Relaxed structures: Si3N4

Films of Si3N4 with (0001) faces were cut to different thicknesses. Each has the bulk's composition, and bare surfaces. The in-plane lattice was held at the bulk's, and all atoms relaxed.

The (0001) surface of Si3N4 (P63/m), 4.4 Å film, relaxed in PBE+D3(BJ) (SIESTA):
21
Lattice="7.6447 0 0 -3.8223 6.6205 0 0 0 15.9259" pbc="T T F"
N 0 4.414 6.108
N 5.349 0.378 6.447
N 1.476 1.799 6.447
N 4.643 4.443 6.447
Si 0.139 2.71 6.639
Si -1.544 5.145 6.639
Si 1.406 5.385 6.639
Si 5.301 1.253 7.963
Si 2.257 1.403 7.963
N 3.822 2.207 7.963
N -0.992 2.486 7.963
Si 3.909 3.965 7.963
N 2.165 4.519 7.963
N -1.173 6.236 7.963
Si 0.139 2.71 9.287
Si -1.544 5.145 9.287
Si 1.406 5.385 9.287
N 5.349 0.378 9.479
N 1.476 1.799 9.479
N 4.643 4.443 9.479
N 0 4.414 9.818

The (0001) surface of Si3N4 (P63/m), 5.9 Å film, relaxed in PBE+D3(BJ) (SIESTA):
28
Lattice="7.6447 0 0 -3.8223 6.6205 0 0 0 17.3888" pbc="T T F"
N 0 4.414 6.231
N 5.222 0.289 6.406
N 1.462 1.954 6.406
N 4.783 4.378 6.406
Si 0.073 2.733 6.743
Si -1.492 5.191 6.743
Si 1.419 5.317 6.743
Si 5.258 1.213 7.828
Si 2.244 1.461 7.828
Si 3.965 3.947 7.828
N 3.822 2.207 7.946
N -0.981 2.261 8.002
N 2.355 4.64 8.002
N -1.374 6.34 8.002
N 5.196 0.281 9.387
N 1.467 1.98 9.387
N 0 4.414 9.443
N 4.803 4.36 9.387
Si -0.143 2.674 9.561
Si 1.578 5.16 9.561
Si -1.435 5.408 9.561
Si 2.403 1.303 10.646
Si 5.314 1.43 10.646
Si 3.749 3.888 10.646
N -0.961 2.243 10.983
N 2.361 4.667 10.983
N -1.4 6.331 10.983
N 3.822 2.207 11.158

The (0001) surface of Si3N4 (P63/m), 7.3 Å film, relaxed in PBE+D3(BJ) (SIESTA):
35
Lattice="7.6447 0 0 -3.8223 6.6205 0 0 0 18.8517" pbc="T T F"
N 0 4.414 6.185
N 5.243 0.281 6.441
N 1.444 1.939 6.441
N 4.78 4.401 6.441
Si 0.047 2.726 6.695
Si -1.485 5.217 6.695
Si 1.439 5.298 6.695
Si 5.235 1.191 7.889
Si 2.237 1.492 7.889
N 3.822 2.207 7.933
Si 3.996 3.938 7.889
N -1.039 2.311 7.958
N 2.34 4.565 7.958
N -1.302 6.365 7.958
N 5.337 0.279 9.426
N 1.395 1.859 9.426
Si -0.148 2.659 9.426
N 0 4.414 9.426
N 4.734 4.483 9.426
Si 1.594 5.163 9.426
Si -1.446 5.419 9.426
N 3.822 2.207 10.918
N -1.039 2.311 10.894
N 2.34 4.565 10.894
N -1.302 6.365 10.894
Si 5.235 1.191 10.962
Si 2.237 1.492 10.962
Si 3.996 3.938 10.962
Si 0.047 2.726 12.157
Si -1.485 5.217 12.157
Si 1.439 5.298 12.157
N 5.243 0.281 12.41
N 1.444 1.939 12.41
N 4.78 4.401 12.41
N 0 4.414 12.667
